Monoclinic Na4Ni2AlGaF14 from first principles

This crystal was modelled from Na2NiAlF7 (Imma) by replacing 50% of the Al by Ga in an ordered pattern.

Method
The DFT code relaxed the cell in PBEsol, with the DFT code's soft PAW datasets, plane waves to 420 eV, Gaussian smearing of 0.02 eV. That geometry also served for the hybrid HSE06. A copy was also relaxed with the machine-learned potential PET-OMat-S+D3(BJ).

Computing times, on virtual CPUs of a shared Intel Xeon (Granite Rapids) server
Method | k-points | One run
PBEsol | 4×4×4 | 2.9 min on 4 CPUs
r2SCAN | 4×4×4 | 2.9 min on 6 CPUs
HSE06 | 2×2×2 | 6.5 min on 6 CPUs
PET-OMat-S+D3(BJ) | n/a | 1.1 s on 1 CPU
One run is the wall time to compute the 22-atom cell from scratch, at fixed geometry with those k-points, plus any analysis of its bands, orbitals and charges, which differs between methods.

Bulk Na4Ni2AlGaF14 was computed with parallel spins. At its relaxed geometry under PBEsol, one antiparallel start ends about 15 meV per magnetic atom lower, so the moment, gap and stability given are not the ground state's.

Structure
data_Na4Ni2AlGaF14
_symmetry_space_group_name_H-M 'C2/m'
_symmetry_Int_Tables_number 12
_cell_length_a 12.45
_cell_length_b 7.078
_cell_length_c 7.389
_cell_angle_alpha 90
_cell_angle_beta 125.69
_cell_angle_gamma 90
loop_
_atom_site_label
_atom_site_fract_x
_atom_site_fract_y
_atom_site_fract_z
F1 0.1175 0.1999 0.6765
F2 0.1108 0.3131 0.041
F3 0.2388 0 0.1033
F4 0.5855 0 0.3038
F5 0.0886 0 0.3592
Na1 0.25 0.25 0.5
Na2 0 0 0
Na3 0 0.5 0.5
Ga1 0 0 0.5
Al1 0 0.5 0
Ni1 0.25 0.25 0

Properties
Band gap (eV): PBEsol gives 1.35, HSE06 gives 5.95
Formation energy (eV/atom): PBEsol gives −2.613
Spin moment per atom (μB): PBEsol gives 0.18, HSE06 gives 0.18
Volume per atom (Å³): PBEsol gives 12.02, PET-OMat-S+D3(BJ) gives 12.26

In PBEsol the valence edge is mainly Ni d; the conduction edge is mainly Ni d.

Stability
At 0 K, PBEsol finds no imaginary vibration at the zone centre.